Computed properties of TiRuAgCu (I-4m2)

This crystal was built from TiRuAgAl (I-4m2; itself made from TiAl3 by substitution) by replacing Al by Cu.

How was it computed?
PBEsol: plane-wave DFT, gave the structure
PET-MAD-S 1.6: machine-learned potential, relaxed for itself

Computing times, on virtual CPUs of a shared Intel Xeon (Granite Rapids) server
Method | k-points | One run
PBEsol | 10×10×10 | 45 s on 1 CPU
PET-MAD-S 1.6 | n/a | under 1 s on 1 CPU
One run is the wall time to compute the 4-atom cell from scratch, at fixed geometry with those k-points, plus any analysis of its bands, orbitals and charges, which differs between methods.

The plasma energy is the unscreened one, from the bands' slopes on the Fermi surface, which was sampled on a fine grid of its own, and not on the k-mesh. It is not the plasmon's energy, which is shifted by transitions between bands. Among metals that have been measured, Drude fits to optical data mostly come within 10% of such values for simple and noble metals. They are up to about 40% lower for transition metals and their compounds, and lower still for strongly correlated ones. The mean over directions is a root mean square. The product ρλ of resistivity and mean free path follows from the Fermi surface alone, which was sampled on a fine grid of its own, and not on the k-mesh. It assumes one mean free path λ for all electrons, and gives neither ρ nor λ by itself. The smaller it is, the less resistivity a thin film's or wire's surfaces add. As a guide to real films it is rough: among metals that have been measured, fits to resistivity against thickness match it for some, and are larger for most, at times tenfold. The mean over directions is a harmonic one, and can be far from the value in any one direction: here the values in the basal plane and along c differ by a factor of up to 1.7.

Where are the atoms?
The crystal is tetragonal, I-4m2 (No. 119), with a = 3.603 Å, c = 8.598 Å. Its sites are Cu 2d (1/2, 0, 1/4); Ti 2a (0, 0, 0); Ru 2b (0, 0, 1/2); Ag 2c (0, 1/2, 1/4).

What does the calculation predict?
Property | PBEsol | PET-MAD-S 1.6
Formation energy (eV/atom) | −0.111 | −0.113
Volume per atom (Å³) | 13.95 | 14.40
Drude plasma energy (mean over directions), in eV | 2.72 | n/a
Resistivity times mean free path, ρλ (mean over directions), in 10⁻¹⁶ Ω m² | 27.4 | n/a

It has no band gap in PBEsol, and the states at the Fermi level are mainly Ru d and Ti d.

What is known of its stability?
At 0 K, PBEsol finds no imaginary vibration in a supercell of 108 atoms.